Crystal record: V2SiMoC4 (P3m1)

This crystal was modelled from Ti2SiMoC4 (P3m1; itself made from SiC by substitution) by replacing Ti by V.

Structure relaxed by r2SCAN in our DFT code. Relaxed separately: the hybrid HSE06 (our DFT code) and PBEsol (our DFT code).

Computing times, on virtual CPUs of a shared AMD EPYC server
Method | k-points | One run
r2SCAN (our DFT code) | 15×15×4 | 72 s on 1 CPU
PBEsol (our DFT code) | 15×15×4 | 52 s on 1 CPU
LAK (VASP) | 15×15×4 | not given
mBEEF (VASP) | 15×15×4 | not given
HSE06 (our DFT code) | 12×12×3 | 97 s on 4 CPUs
RPA@r2SCAN (VASP) | n/a | not given
PBEsol+DMFT (w2dynamics) | 16×16×4 | not given
One run is the wall time to compute the 8-atom cell from scratch, at fixed geometry with those k-points, plus any analysis of its bands, orbitals and charges, which differs between methods. The RPA's time for a cell covers about twenty starts of its program, on the primitive cell and several k-meshes, which count as one run. DMFT's k-points and times are for primitive cells, which can have fewer atoms, and one run covers its bands and all the iterations of its loop.

The formation energy's elemental references include diamond-cubic C. HSE06 tends to make a metal's bands too wide and its moments too large, so a GGA is often nearer to measurement. The density of states is a broadened average over interpolated bands, and can be 20% or more from the value at the Fermi level itself.

data_V2SiMoC4
_symmetry_space_group_name_H-M 'P3m1'
_symmetry_Int_Tables_number 156
_cell_length_a 3.146
_cell_length_b 3.146
_cell_length_c 10.706
_cell_angle_alpha 90
_cell_angle_beta 90
_cell_angle_gamma 120
loop_
_atom_site_label
_atom_site_fract_x
_atom_site_fract_y
_atom_site_fract_z
C1 0.6667 0.3333 0.7619
C2 0.3333 0.6667 0.2439
C3 0 0 0.4899
C4 0 0 0.0122
Si1 0 0 0.1918
V1 0.6667 0.3333 0.9384
V2 0.3333 0.6667 0.4335
Mo1 0 0 0.6804

Formation energy (eV/atom): r2SCAN gives 0.068, HSE06 gives 0.153, PBEsol gives 0.194
Volume per atom (Å³): r2SCAN gives 11.47, HSE06 gives 11.25, PBEsol gives 11.32
Bulk modulus (GPa): PBEsol gives 218
Density of states at E_F (states/eV per atom): r2SCAN gives 0.50, HSE06 gives 0.31, PBEsol gives 0.52
Shear modulus (GPa): PBEsol gives 59
Debye temperature from elasticity (K): PBEsol gives 514

It has no band gap in r2SCAN, and the states at the Fermi level are mainly V d and Mo d. It has none in HSE06 either. Dynamical mean-field theory (PBEsol+DMFT in w2dynamics; U = 3.2 eV and J = 0.53 eV on Mo d; U = 4.9 eV and J = 0.64 eV on V d) describes the paramagnet at 600 K. Such results depend on U and J. The paramagnet is a Fermi liquid. It has a mass enhancement of 1.2 and no large unscreened d moment.

At 0 K, r2SCAN finds no imaginary vibration at the zone centre. In r2SCAN it is unstable against its elements. The RPA's numerical error is about 5 meV per atom in a crystal with a clear gap and 15 in one without, or at times three times that, so it doesn't resolve smaller differences. In RPA@r2SCAN (VASP), at the r2SCAN geometry, this crystal's formation energy from the elements is 0.231 eV/atom.